Crystal record: CsCuI3 (P63/mmc)

CsCuI3 was built from CsCuBr3 (P63mc; itself made from CsCuCl3 by substitution) by replacing Br by I.

How was it computed?
We optimised the atoms and lattice with plane-wave PBEsol in VASP, keeping the symmetry. For comparison we relaxed it with the machine-learned potential MACE-MPA-0.

Computing times, on virtual CPUs of a shared server
Method | k-points | One run
PBEsol (VASP) | 5×5×5 | 3.1 min on 2 CPUs
MACE-MPA-0 | n/a | under 1 s on 1 CPU
One run is the wall time to compute the 10-atom cell from scratch, at fixed geometry with those k-points, plus any analysis of its bands, orbitals and charges, which differs between methods.

A machine-learned potential finds that this structure, once disturbed, distorts and gains at least 42 meV per atom. The density of states is a broadened average over interpolated bands, and can be 20% or more from the value at the Fermi level itself. The formation energy's elemental references include the I2 molecule.

Where are the atoms?
The crystal is hexagonal (P63/mmc). Its primitive cell in JSON:
{"lattice_angstrom": [[-3.8597, -6.6851, 0.0], [7.7193, 0.0, 0.0], [0.0, 0.0, 6.7519]], "species": ["Cu", "Cu", "I", "I", "I", "I", "I", "I", "Cs", "Cs"], "fractional": [[0.0, 0.0, 0.521], [0.0, 0.0, 0.021], [0.1641, 0.3283, 0.271], [0.3283, 0.1641, 0.771], [0.8359, 0.1641, 0.771], [0.8359, 0.6717, 0.771], [0.6717, 0.8359, 0.271], [0.1641, 0.8359, 0.271], [0.3333, 0.6667, 0.771], [0.6667, 0.3333, 0.271]]}

What does the calculation predict?
Property | Method and value
Formation energy (eV/atom) | PBEsol gives −0.836, MACE-MPA-0 gives −0.788
Volume per atom (Å³) | PBEsol gives 34.84, MACE-MPA-0 gives 39.85
Density of states at E_F (states/eV per atom) | PBEsol gives 0.71

It has no band gap in PBEsol, and the states at the Fermi level are mainly I p and Cu d.

What is known of its stability?
At 0 K, MACE-MPA-0 finds it unstable, with imaginary vibration at the zone centre (down to 33i cm⁻¹).